Crystal record: Sr2PNbO6 (P4/mmm)

This crystal was modelled from Sr2SbNbO6 (P4/mmm; itself made from SrRuO3 by substitution) by replacing Sb by P.

Method
The geometry is from PBE (VASP, 520 eV cutoff) under symmetry constraints. Values from the machine-learned potential SevenNet-l3i5 follow a separate relaxation.

Computing times, on virtual CPUs of a shared server
Method | k-points | One run
PBE (VASP) | 8×8×4 | 3.1 min on 1 CPU
SevenNet-l3i5 | n/a | under 1 s on 1 CPU
One run is the wall time to compute the 10-atom cell from scratch, at fixed geometry with those k-points, plus any analysis of its bands, orbitals and charges, which differs between methods.

A machine-learned potential finds that this structure, once disturbed, distorts and gains at least 253 meV per atom. The density of states is a broadened average over interpolated bands, and can be 20% or more from the value at the Fermi level itself. The formation energy's elemental references include orthorhombic P.

Structure
The crystal is tetragonal (P4/mmm). Its primitive cell in POSCAR format:
Sr2PNbO6
1.0
4.0138 0 0
0 4.0138 0
0 0 8.0066
O Sr Nb P
6 2 1 1
Direct
0 0 0.2532
0 0.5 0
0.5 0 0
0 0 0.7468
0 0.5 0.5
0.5 0 0.5
0.5 0.5 0.2261
0.5 0.5 0.7739
0 0 0.5
0 0 0

Stability
At 0 K, SevenNet-l3i5 finds it unstable, with imaginary vibration at the zone centre (down to 602i cm⁻¹).

Properties
Formation energy (eV/atom): PBE gives −2.409, SevenNet-l3i5 gives −2.327
Volume per atom (Å³): PBE gives 12.90, SevenNet-l3i5 gives 12.56
Bulk modulus (GPa): SevenNet-l3i5 gives 151
Density of states at E_F (states/eV per atom): PBE gives 0.09

It has no band gap in PBE, and the states at the Fermi level are mainly O p and Nb d.